Relaxed structures: Al7P3As4

In Al7P3As4, one As atom in 8 (site 4 of 4) was replaced by S, Ge or Sb. All runs used one cell of 28 atoms, in which the atoms and the lattice relaxed.

Al7P3As4 (P1), relaxed in r2SCAN (VASP):
28
Lattice="-6.5518 1.9765 -0.0015 -0.0002 7.9055 0 1.1886 -3.9527 -11.785" pbc="T T T"
Al 1.147 0 -11.761
Al 1.147 3.953 -11.761
P -1.199 0 -11.412
P -1.199 3.953 -11.412
Al -1.764 -1.976 -10.193
Al -1.764 1.977 -10.193
As -4.154 1.976 -9.654
As -4.154 5.929 -9.654
Al -4.729 0 -8.337
Al -4.729 3.953 -8.338
As -0.61 -1.976 -8.03
As -0.61 1.977 -8.03
Al -1.252 0 -6.746
Al -1.253 3.953 -6.746
P -3.574 0 -6.26
P -3.575 3.953 -6.26
Al -4.129 1.976 -5.034
Al -4.129 5.929 -5.034
As -0.005 0 -4.642
As -0.005 3.953 -4.642
Al -0.644 1.977 -3.36
Al -0.644 5.929 -3.36
P -2.982 1.976 -2.945
P -2.982 5.929 -2.945
Al -3.533 3.953 -1.714
Al -3.533 7.906 -1.714
As -5.949 3.953 -1.257
As -5.949 7.905 -1.257

Al7P3As4 (P1), relaxed in PBEsol (GPAW):
28
Lattice="-6.5589 1.9795 -0.0022 -0.0004 7.9164 -0.0001 1.1888 -3.9581 -11.795" pbc="T T T"
Al 1.146 0 -11.768
Al 1.146 3.958 -11.768
P -1.203 0.001 -11.426
P -1.203 3.959 -11.426
Al -1.766 -1.978 -10.208
Al -1.766 1.98 -10.208
As -4.158 1.979 -9.66
As -4.158 5.937 -9.66
Al -4.733 0 -8.339
Al -4.733 3.958 -8.339
As -0.611 -1.978 -8.041
As -0.612 1.98 -8.041
Al -1.257 0.001 -6.755
Al -1.257 3.959 -6.755
P -3.579 0 -6.26
P -3.579 3.958 -6.26
Al -4.133 1.979 -5.037
Al -4.133 5.937 -5.037
As -0.005 0 -4.648
As -0.005 3.959 -4.648
Al -0.647 1.979 -3.363
Al -0.647 5.938 -3.363
P -2.986 1.979 -2.947
P -2.987 5.937 -2.947
Al -3.536 3.958 -1.718
Al -3.536 7.917 -1.718
As -5.954 3.958 -1.258
As -5.955 7.916 -1.258

Al7P3As4 (P1), relaxed in GAM (VASP):
28
Lattice="-6.6071 1.9918 -0.001 -0.0004 7.9659 0 1.1997 -3.983 -11.8792" pbc="T T T"
Al 1.139 0 -11.85
Al 1.139 3.983 -11.85
P -1.209 0 -11.519
P -1.209 3.983 -11.519
Al -1.769 -1.992 -10.305
Al -1.769 1.991 -10.305
As -4.183 1.991 -9.724
As -4.183 5.974 -9.724
Al -4.754 -0.001 -8.374
Al -4.754 3.982 -8.374
As -0.618 -1.991 -8.103
As -0.618 1.992 -8.103
Al -1.286 0 -6.802
Al -1.286 3.983 -6.802
P -3.603 -0.001 -6.292
P -3.603 3.982 -6.292
Al -4.147 1.991 -5.067
Al -4.147 5.974 -5.067
As -0.005 0.001 -4.681
As -0.006 3.984 -4.681
Al -0.667 1.993 -3.384
Al -0.667 5.976 -3.384
P -3.006 1.991 -2.968
P -3.006 5.974 -2.968
Al -3.545 3.983 -1.736
Al -3.545 7.966 -1.736
As -5.997 3.983 -1.266
As -5.997 7.966 -1.266

Al7P3As4 (P1), relaxed in HSE06 (VASP):
28
Lattice="-6.5508 1.9755 -0.0011 -0.0002 7.9015 -0.0004 1.1893 -3.9501 -11.784" pbc="T T T"
Al 1.147 0.001 -11.759
Al 1.147 3.952 -11.759
P -1.198 0.001 -11.412
P -1.198 3.951 -11.412
Al -1.762 -1.975 -10.193
Al -1.763 1.976 -10.193
As -4.152 1.976 -9.652
As -4.152 5.927 -9.653
Al -4.727 0.001 -8.335
Al -4.727 3.951 -8.335
As -0.609 -1.975 -8.03
As -0.609 1.976 -8.031
Al -1.252 0 -6.746
Al -1.252 3.951 -6.747
P -3.573 0 -6.258
P -3.573 3.951 -6.259
Al -4.128 1.976 -5.033
Al -4.128 5.927 -5.033
As -0.004 0 -4.642
As -0.004 3.951 -4.642
Al -0.644 1.976 -3.359
Al -0.644 5.926 -3.36
P -2.981 1.976 -2.944
P -2.981 5.926 -2.945
Al -3.532 3.951 -1.714
Al -3.532 7.902 -1.714
As -5.948 3.951 -1.256
As -5.948 7.902 -1.257

S substituting for As (site 4 of 4) in Al7P3As4 (P1), 1 in 8, relaxed in r2SCAN (VASP):
28
Lattice="-6.5082 1.9935 -0.0187 -0.0118 7.9345 -0.009 1.1592 -3.9556 -11.6564" pbc="T T T"
Al 1.08 0 -11.636
Al 1.093 3.996 -11.63
P -1.263 -0.002 -11.292
P -1.242 3.99 -11.275
Al -1.78 -1.969 -10.098
Al -1.769 1.991 -10.107
As -4.148 2.002 -9.581
S -4.161 5.97 -9.558
Al -4.724 0.036 -8.281
Al -4.707 3.967 -8.268
As -0.636 -1.995 -7.956
As -0.608 2.018 -7.961
Al -1.221 0.016 -6.694
Al -1.248 3.975 -6.653
P -3.548 -0.01 -6.245
P -3.563 4 -6.219
Al -4.11 1.988 -5.045
Al -4.104 5.97 -4.999
As -0.007 0 -4.591
As -0.008 3.978 -4.557
Al -0.652 1.974 -3.325
Al -0.651 5.974 -3.31
P -2.982 1.983 -2.946
P -2.978 5.963 -2.914
Al -3.52 3.965 -1.741
Al -3.516 7.949 -1.727
As -5.915 3.972 -1.234
As -5.923 7.954 -1.207

S substituting for As (site 4 of 4) in Al7P3As4 (P1), 1 in 8, relaxed in PBEsol (GPAW):
28
Lattice="-6.5141 1.9979 -0.0193 -0.0132 7.9478 -0.0098 1.16 -3.9612 -11.6614" pbc="T T T"
Al 1.073 0 -11.638
Al 1.094 4.006 -11.624
P -1.271 -0.002 -11.302
P -1.246 3.999 -11.284
Al -1.79 -1.971 -10.107
Al -1.772 1.995 -10.121
As -4.152 2.007 -9.584
S -4.166 5.982 -9.557
Al -4.727 0.034 -8.285
Al -4.709 3.979 -8.271
As -0.639 -2.001 -7.963
As -0.612 2.025 -7.97
Al -1.22 0.018 -6.704
Al -1.251 3.982 -6.653
P -3.549 -0.011 -6.246
P -3.568 4.009 -6.217
Al -4.113 1.991 -5.055
Al -4.106 5.983 -5
As -0.006 0 -4.595
As -0.006 3.986 -4.553
Al -0.654 1.975 -3.325
Al -0.651 5.987 -3.306
P -2.988 1.986 -2.953
P -2.981 5.974 -2.914
Al -3.522 3.971 -1.75
Al -3.518 7.965 -1.733
As -5.919 3.979 -1.232
As -5.926 7.969 -1.201

S substituting for As (site 4 of 4) in Al7P3As4 (P1), 1 in 8, relaxed in GAM (VASP):
28
Lattice="-6.5684 2.0034 -0.0117 -0.0101 7.98 -0.0065 1.1807 -3.9817 -11.7869" pbc="T T T"
Al 1.084 -0.001 -11.753
Al 1.105 4.011 -11.757
P -1.259 -0.004 -11.427
P -1.234 4.01 -11.414
Al -1.77 -1.982 -10.243
Al -1.765 2 -10.246
As -4.17 2.009 -9.671
S -4.176 6 -9.653
Al -4.741 0.029 -8.335
Al -4.734 3.985 -8.322
As -0.635 -2.004 -8.058
As -0.613 2.019 -8.057
Al -1.259 0.013 -6.766
Al -1.279 3.994 -6.738
P -3.58 -0.005 -6.285
P -3.591 4.014 -6.269
Al -4.127 1.999 -5.072
Al -4.124 6.001 -5.043
As -0.007 0.001 -4.646
As -0.007 3.998 -4.622
Al -0.675 1.99 -3.357
Al -0.673 6.001 -3.346
P -3.004 1.996 -2.963
P -3.002 5.994 -2.944
Al -3.531 3.989 -1.751
Al -3.525 7.992 -1.743
As -5.968 3.997 -1.242
As -5.972 7.993 -1.222

S substituting for As (site 4 of 4) in Al7P3As4 (P1), 1 in 8, relaxed in HSE06 (VASP):
28
Lattice="-6.5148 1.964 -0.0024 0.0049 7.8722 0.0157 1.1709 -3.9585 -11.7297" pbc="T T T"
Al 1.099 -0.038 -11.691
Al 1.12 3.921 -11.677
P -1.243 -0.033 -11.352
P -1.215 3.925 -11.323
Al -1.773 -1.988 -10.149
Al -1.754 1.94 -10.146
As -4.134 1.948 -9.62
S -4.141 5.886 -9.589
Al -4.725 -0.007 -8.301
Al -4.705 3.9 -8.282
As -0.629 -2.003 -8.006
As -0.597 1.978 -8
Al -1.213 -0.009 -6.718
Al -1.232 3.916 -6.669
P -3.54 -0.033 -6.273
P -3.548 3.945 -6.243
Al -4.1 1.948 -5.051
Al -4.094 5.897 -4.996
As 0.007 -0.011 -4.619
As 0.01 3.933 -4.575
Al -0.644 1.944 -3.329
Al -0.635 5.91 -3.307
P -2.975 1.959 -2.952
P -2.963 5.904 -2.912
Al -3.517 3.922 -1.721
Al -3.505 7.873 -1.698
As -5.914 3.924 -1.222
As -5.912 7.871 -1.192

Ge substituting for As (site 4 of 4) in Al7P3As4 (P1), 1 in 8, relaxed in r2SCAN (VASP):
28
Lattice="-6.5614 1.9583 0.0227 0.001 7.8365 -0.0012 1.234 -3.9163 -11.9158" pbc="T T T"
Al 1.202 0.011 -11.903
Al 1.213 3.916 -11.915
P -1.138 0.016 -11.543
P -1.144 3.915 -11.55
Al -1.713 -1.956 -10.326
Al -1.716 1.967 -10.301
Ge -4.112 5.873 -9.786
As -4.12 1.959 -9.748
Al -4.714 -0.03 -8.353
Al -4.723 3.944 -8.353
As -0.598 -1.952 -8.124
As -0.598 1.949 -8.114
Al -1.248 -0.005 -6.799
Al -1.246 3.919 -6.821
P -3.565 0.009 -6.276
P -3.559 3.906 -6.286
Al -4.121 5.873 -5.056
Al -4.122 1.961 -5.032
As 0.006 0.003 -4.693
As 0.008 3.916 -4.718
Al -0.637 1.97 -3.399
Al -0.634 5.868 -3.409
P -2.967 5.875 -2.97
P -2.969 1.963 -2.949
Al -3.527 3.925 -1.711
Al -3.521 7.832 -1.72
As -5.95 3.929 -1.275
As -5.942 7.83 -1.288

Ge substituting for As (site 4 of 4) in Al7P3As4 (P1), 1 in 8, relaxed in PBEsol (GPAW):
28
Lattice="-6.5684 1.9589 0.0239 0.0011 7.8394 -0.0011 1.2372 -3.9179 -11.9366" pbc="T T T"
Al 1.205 0.012 -11.918
Al 1.213 3.915 -11.935
P -1.138 0.018 -11.567
P -1.144 3.915 -11.574
Al -1.711 -1.956 -10.352
Al -1.718 1.968 -10.323
As -4.124 1.959 -9.757
Ge -4.112 5.876 -9.8
Al -4.714 -0.03 -8.357
Al -4.724 3.946 -8.359
As -0.597 -1.951 -8.147
As -0.598 1.947 -8.134
Al -1.252 -0.006 -6.812
Al -1.249 3.921 -6.84
P -3.567 0.009 -6.278
P -3.561 3.905 -6.29
Al -4.123 5.873 -5.062
Al -4.124 1.962 -5.033
As 0.006 0.004 -4.703
As 0.009 3.917 -4.734
Al -0.639 1.973 -3.405
Al -0.636 5.867 -3.416
P -2.971 5.877 -2.974
P -2.972 1.964 -2.95
Al -3.53 3.928 -1.714
Al -3.524 7.834 -1.724
As -5.956 3.93 -1.276
As -5.947 7.832 -1.291

Ge substituting for As (site 4 of 4) in Al7P3As4 (P1), 1 in 8, relaxed in GAM (VASP):
28
Lattice="-6.6234 1.9755 0.0238 0.0011 7.9057 -0.0008 1.2471 -3.9514 -12.0161" pbc="T T T"
Al 1.199 0.01 -12.003
P -1.144 0.016 -11.66
P -1.155 3.947 -11.667
Al -1.708 -1.973 -10.455
Al -1.718 1.982 -10.423
Ge -4.144 5.929 -9.862
As -4.15 1.978 -9.824
Al -4.747 -0.021 -8.378
Al -4.756 3.973 -8.38
As -0.611 -1.97 -8.199
As -0.608 1.965 -8.189
Al -1.286 -0.005 -6.856
Al -1.282 3.952 -6.877
P -3.597 0.008 -6.304
P -3.591 3.94 -6.314
Al -4.142 1.978 -5.065
Al -4.144 5.924 -5.088
As 0.006 3.951 -4.757
As 0.006 0.003 -4.733
Al -0.661 1.986 -3.425
Al -0.66 5.92 -3.436
P -2.995 1.979 -2.973
P -2.995 5.927 -2.994
Al -3.54 3.959 -1.738
Al -3.539 7.9 -1.745
As -6.001 3.962 -1.286
As -5.996 7.899 -1.299
Al -0.048 7.899 -0.006

Ge substituting for As (site 4 of 4) in Al7P3As4 (P1), 1 in 8, relaxed in HSE06 (VASP):
28
Lattice="-6.5536 1.961 0.0165 0.0031 7.8544 0.0014 1.2191 -3.9288 -11.9031" pbc="T T T"
Al 1.189 0.005 -11.892
P -1.152 0.014 -11.533
P -1.16 3.922 -11.535
Al -1.713 -1.961 -10.317
Al -1.721 1.967 -10.289
Ge -4.125 5.883 -9.774
As -4.125 1.959 -9.742
Al -4.707 -0.024 -8.345
Al -4.721 3.936 -8.345
As -0.607 -1.962 -8.118
As -0.604 1.95 -8.104
Al -1.25 -0.008 -6.795
Al -1.247 3.924 -6.815
P -3.565 0.008 -6.269
P -3.559 3.912 -6.278
Al -4.12 5.884 -5.054
Al -4.12 1.963 -5.028
As 0.001 0.001 -4.687
As 0.003 3.924 -4.711
Al -0.64 1.972 -3.399
Al -0.637 5.879 -3.407
P -2.969 5.888 -2.967
P -2.97 1.966 -2.946
Al -3.526 3.932 -1.714
Al -3.52 7.848 -1.72
As -5.948 3.936 -1.28
As -5.943 7.845 -1.29
Al -0.018 7.85 -0.005

Sb substituting for As (site 4 of 4) in Al7P3As4 (P1), 1 in 8, relaxed in r2SCAN (VASP):
28
Lattice="-6.5914 1.9892 -0.0028 -0.0001 7.9562 0.0001 1.1934 -3.9783 -11.8574" pbc="T T T"
Al 1.171 0.013 -11.846
P -1.172 0.023 -11.498
P -1.208 3.955 -11.516
Al -1.633 -1.987 -10.29
Al -1.767 1.986 -10.249
As -4.175 1.988 -9.716
Sb -4.177 5.968 -9.72
Al -4.778 0.097 -8.294
Al -4.795 3.882 -8.31
As -0.646 1.969 -8.062
As -0.619 -1.968 -8.049
Al -1.296 0.004 -6.763
Al -1.273 3.975 -6.8
P -3.597 3.958 -6.259
P -3.607 0.019 -6.233
Al -4.17 5.96 -5.057
Al -4.157 1.996 -5.009
As -0.013 0.005 -4.664
As -0.018 3.974 -4.699
Al -0.652 2.003 -3.398
Al -0.66 5.953 -3.415
P -3.001 5.962 -2.97
P -2.989 1.994 -2.935
Al -3.545 3.983 -1.721
Al -3.557 7.952 -1.74
As -5.981 4.002 -1.302
As -5.98 7.931 -1.329
Al -0.087 7.942 -0.121

Sb substituting for As (site 4 of 4) in Al7P3As4 (P1), 1 in 8, relaxed in PBEsol (GPAW):
28
Lattice="-6.5948 1.991 -0.0034 -0.0003 7.9631 0 1.193 -3.9816 -11.8609" pbc="T T T"
Al 1.168 0.013 -11.846
P -1.177 0.024 -11.504
P -1.212 3.958 -11.521
Al -1.64 -1.989 -10.299
Al -1.768 1.988 -10.258
As -4.177 1.99 -9.716
Sb -4.179 5.974 -9.72
Al -4.777 0.093 -8.294
Al -4.794 3.889 -8.31
As -0.621 -1.969 -8.058
As -0.646 1.971 -8.069
Al -1.3 0.004 -6.768
Al -1.277 3.979 -6.808
P -3.599 3.962 -6.257
P -3.61 0.018 -6.229
Al -4.171 5.964 -5.058
Al -4.158 1.998 -5.009
As -0.013 0.005 -4.668
As -0.018 3.978 -4.705
Al -0.654 2.006 -3.399
Al -0.663 5.959 -3.417
P -3.004 5.967 -2.97
P -2.991 1.996 -2.933
Al -3.547 3.987 -1.723
Al -3.557 7.958 -1.743
As -5.984 4.006 -1.3
As -5.982 7.938 -1.329
Al -0.085 7.949 -0.114

Sb substituting for As (site 4 of 4) in Al7P3As4 (P1), 1 in 8, relaxed in GAM (VASP):
28
Lattice="-6.6474 2.0041 -0.0018 -0.0002 8.0158 0.0001 1.2054 -4.0081 -11.9547" pbc="T T T"
Al 1.163 0.013 -11.938
P -1.183 0.02 -11.609
P -1.219 3.988 -11.626
Al -1.649 -2.001 -10.407
Al -1.77 2 -10.364
As -4.205 2.002 -9.783
Sb -4.208 6.014 -9.792
Al -4.813 3.917 -8.351
Al -4.804 0.091 -8.336
As -0.627 -1.985 -8.129
As -0.647 1.986 -8.137
Al -1.304 4.004 -6.853
Al -1.327 0.004 -6.824
P -3.635 0.017 -6.273
P -3.625 3.989 -6.294
Al -4.186 6.005 -5.09
Al -4.173 2.009 -5.05
As -0.014 0.004 -4.706
As -0.018 4.005 -4.735
Al -0.675 2.017 -3.422
Al -0.683 6 -3.436
P -3.016 2.008 -2.964
P -3.026 6.007 -2.993
Al -3.571 8.012 -1.761
Al -3.558 4.011 -1.746
As -6.031 4.029 -1.308
As -6.031 7.995 -1.332
Al -0.106 8.004 -0.108

Sb substituting for As (site 4 of 4) in Al7P3As4 (P1), 1 in 8, relaxed in HSE06 (VASP):
28
Lattice="-6.5893 1.9876 -0.0024 -0.0001 7.9499 -0.0006 1.194 -3.974 -11.8532" pbc="T T T"
Al 1.17 0.014 -11.841
P -1.172 0.023 -11.494
P -1.207 3.953 -11.513
Al -1.634 -1.985 -10.287
Al -1.765 1.985 -10.246
As -4.173 1.988 -9.711
Sb -4.175 5.965 -9.716
Al -4.774 0.096 -8.291
Al -4.791 3.882 -8.307
As -0.644 1.968 -8.061
As -0.618 -1.966 -8.049
Al -1.295 0.004 -6.762
Al -1.272 3.972 -6.799
P -3.595 3.956 -6.257
P -3.605 0.019 -6.23
Al -4.168 5.956 -5.055
Al -4.155 1.995 -5.008
As -0.013 0.004 -4.664
As -0.017 3.971 -4.699
Al -0.652 2.002 -3.397
Al -0.66 5.949 -3.414
P -3 5.958 -2.969
P -2.988 1.993 -2.934
Al -3.545 3.98 -1.72
Al -3.556 7.946 -1.74
As -5.98 3.998 -1.3
As -5.979 7.925 -1.328
Al -0.086 7.936 -0.118
